Relaxed structures: SnGe

In SnGe, one Sn atom in 16 (site 1 of 4) was replaced by Al, Ga or Sb. All runs used one cell of 32 atoms, in which the atoms and the lattice relaxed.

SnGe (R3m), relaxed in r2SCAN:
{"group": "R3m", "cell": {"a": 4.334, "c": 42.492}, "sites": [["Ge", "3a", 0, 0, 0.0637], ["Ge", "3a", 0, 0, 0.5636], ["Ge", "3a", 0, 0, 0.6215], ["Ge", "3a", 0, 0, 0.8137], ["Sn", "3a", 0, 0, 0.1262], ["Sn", "3a", 0, 0, 0.3091], ["Sn", "3a", 0, 0, 0.3761], ["Sn", "3a", 0, 0, 0.8761]]}

SnGe (R3m), relaxed in PBEsol:
{"group": "R3m", "cell": {"a": 4.326, "c": 42.381}, "sites": [["Ge", "3a", 0, 0, 0.0637], ["Ge", "3a", 0, 0, 0.5635], ["Ge", "3a", 0, 0, 0.6216], ["Ge", "3a", 0, 0, 0.8137], ["Sn", "3a", 0, 0, 0.1262], ["Sn", "3a", 0, 0, 0.3092], ["Sn", "3a", 0, 0, 0.3761], ["Sn", "3a", 0, 0, 0.8761]]}

Al substituting for Sn (site 1 of 4) in SnGe (R3m), 1 in 16, relaxed in r2SCAN:
{"group": "R3m", "cell": {"a": 8.625, "c": 42.361}, "sites": [["Al", "3a", 0, 0, 0.8769], ["Ge", "3a", 0, 0, 0.0641], ["Ge", "3a", 0, 0, 0.122], ["Ge", "3a", 0, 0, 0.3132], ["Ge", "3a", 0, 0, 0.563], ["Ge", "9b", 0.0153, 0.5076, 0.5623], ["Ge", "9b", 0.1668, 0.3335, 0.3973], ["Ge", "9b", 0.1672, 0.3344, 0.6467], ["Ge", "9b", 0.1689, 0.3378, 0.4553], ["Sn", "3a", 0, 0, 0.3757], ["Sn", "3a", 0, 0, 0.6257], ["Sn", "3a", 0, 0, 0.8128], ["Sn", "9b", 0.0046, 0.5023, 0.877], ["Sn", "9b", 0.1667, 0.3334, 0.7091], ["Sn", "9b", 0.1668, 0.3336, 0.9582], ["Sn", "9b", 0.1675, 0.3351, 0.1431]]}

Al substituting for Sn (site 1 of 4) in SnGe (R3m), 1 in 16, relaxed in PBEsol:
{"group": "R3m", "cell": {"a": 8.605, "c": 42.267}, "sites": [["Al", "3a", 0, 0, 0.6231], ["Ge", "3a", 0, 0, 0.1867], ["Ge", "3a", 0, 0, 0.3779], ["Ge", "3a", 0, 0, 0.436], ["Ge", "3a", 0, 0, 0.9372], ["Ge", "9b", 0.0004, 0.5002, 0.436], ["Ge", "9b", 0.001, 0.5005, 0.1868], ["Ge", "9b", 0.0048, 0.5024, 0.3779], ["Ge", "9b", 0.1743, 0.3487, 0.2711], ["Sn", "3a", 0, 0, 0.1241], ["Sn", "3a", 0, 0, 0.687], ["Sn", "3a", 0, 0, 0.8746], ["Sn", "9b", 0.0001, 0.5, 0.1243], ["Sn", "9b", 0.0006, 0.5003, 0.8752], ["Sn", "9b", 0.0018, 0.5009, 0.6902], ["Sn", "9b", 0.1692, 0.3383, 0.9564]]}

Ga substituting for Sn (site 1 of 4) in SnGe (R3m), 1 in 16, relaxed in r2SCAN:
{"group": "R3m", "cell": {"a": 8.62, "c": 42.329}, "sites": [["Ga", "3a", 0, 0, 0.8766], ["Ge", "3a", 0, 0, 0.064], ["Ge", "3a", 0, 0, 0.122], ["Ge", "3a", 0, 0, 0.313], ["Ge", "3a", 0, 0, 0.563], ["Ge", "9b", 0.0173, 0.5087, 0.5621], ["Ge", "9b", 0.1668, 0.3337, 0.3974], ["Ge", "9b", 0.1672, 0.3344, 0.6467], ["Ge", "9b", 0.169, 0.3379, 0.4554], ["Sn", "3a", 0, 0, 0.3757], ["Sn", "3a", 0, 0, 0.6257], ["Sn", "3a", 0, 0, 0.8132], ["Sn", "9b", 0.0004, 0.5002, 0.6248], ["Sn", "9b", 0.0043, 0.5022, 0.8769], ["Sn", "9b", 0.1667, 0.3334, 0.7091], ["Sn", "9b", 0.1675, 0.335, 0.1431]]}

Ga substituting for Sn (site 1 of 4) in SnGe (R3m), 1 in 16, relaxed in PBEsol:
{"group": "R3m", "cell": {"a": 8.6, "c": 42.234}, "sites": [["Ga", "3a", 0, 0, 0.8766], ["Ge", "3a", 0, 0, 0.064], ["Ge", "3a", 0, 0, 0.1221], ["Ge", "3a", 0, 0, 0.3131], ["Ge", "3a", 0, 0, 0.5628], ["Ge", "9b", 0.0176, 0.5088, 0.5621], ["Ge", "9b", 0.1669, 0.3339, 0.3974], ["Ge", "9b", 0.1671, 0.3343, 0.6466], ["Ge", "9b", 0.1692, 0.3383, 0.4556], ["Sn", "3a", 0, 0, 0.3758], ["Sn", "3a", 0, 0, 0.6255], ["Sn", "3a", 0, 0, 0.8134], ["Sn", "9b", 0, 0.5, 0.3757], ["Sn", "9b", 0.0001, 0.5, 0.6247], ["Sn", "9b", 0.0048, 0.5024, 0.8769], ["Sn", "9b", 0.1676, 0.3351, 0.1432]]}

Sb substituting for Sn (site 1 of 4) in SnGe (R3m), 1 in 16, relaxed in r2SCAN:
{"group": "R3m", "cell": {"a": 8.699, "c": 42.616}, "sites": [["Ge", "3a", 0, 0, 0.1865], ["Ge", "3a", 0, 0, 0.3788], ["Ge", "3a", 0, 0, 0.4367], ["Ge", "3a", 0, 0, 0.9359], ["Ge", "9b", 0.0003, 0.5001, 0.4365], ["Ge", "9b", 0.0056, 0.5028, 0.9359], ["Ge", "9b", 0.167, 0.334, 0.5194], ["Ge", "9b", 0.1678, 0.3356, 0.7119], ["Sb", "3a", 0, 0, 0.624], ["Sn", "3a", 0, 0, 0.1238], ["Sn", "3a", 0, 0, 0.6922], ["Sn", "3a", 0, 0, 0.8735], ["Sn", "9b", 0.0029, 0.5014, 0.6244], ["Sn", "9b", 0.1667, 0.3335, 0.457], ["Sn", "9b", 0.1672, 0.3344, 0.0245], ["Sn", "9b", 0.1672, 0.3344, 0.2066]]}

Sb substituting for Sn (site 1 of 4) in SnGe (R3m), 1 in 16, relaxed in PBEsol:
{"group": "R3m", "cell": {"a": 8.676, "c": 42.512}, "sites": [["Ge", "3a", 0, 0, 0.0633], ["Ge", "3a", 0, 0, 0.1213], ["Ge", "3a", 0, 0, 0.3134], ["Ge", "3a", 0, 0, 0.5641], ["Ge", "9b", 0.0008, 0.5004, 0.3139], ["Ge", "9b", 0.0024, 0.5012, 0.1216], ["Ge", "9b", 0.1668, 0.3336, 0.3968], ["Ge", "9b", 0.1695, 0.3389, 0.8975], ["Sb", "3a", 0, 0, 0.8759], ["Sn", "3a", 0, 0, 0.3761], ["Sn", "3a", 0, 0, 0.6265], ["Sn", "3a", 0, 0, 0.8079], ["Sn", "9b", 0.0002, 0.5001, 0.3763], ["Sn", "9b", 0.0012, 0.5006, 0.8089], ["Sn", "9b", 0.0014, 0.5007, 0.6267], ["Sn", "9b", 0.1682, 0.3365, 0.2088]]}
